Relaxed structures: TiNiZn2

In TiNiZn2, every Ni atom was replaced by Co or Pd. Each began in the structure of TiNiZn2, and the atoms and the lattice relaxed within its symmetry.

TiPdZn2 (P4/mmm), held on the lattice of TiNiZn2, relaxed in PBEsol (VASP):
{"group": "P4/mmm", "cell": {"a": 2.862, "c": 6.441}, "sites": [["Pd", "1b", 0, 0, 0.5], ["Ti", "1a", 0, 0, 0], ["Zn", "2h", 0.5, 0.5, 0.2626]]}
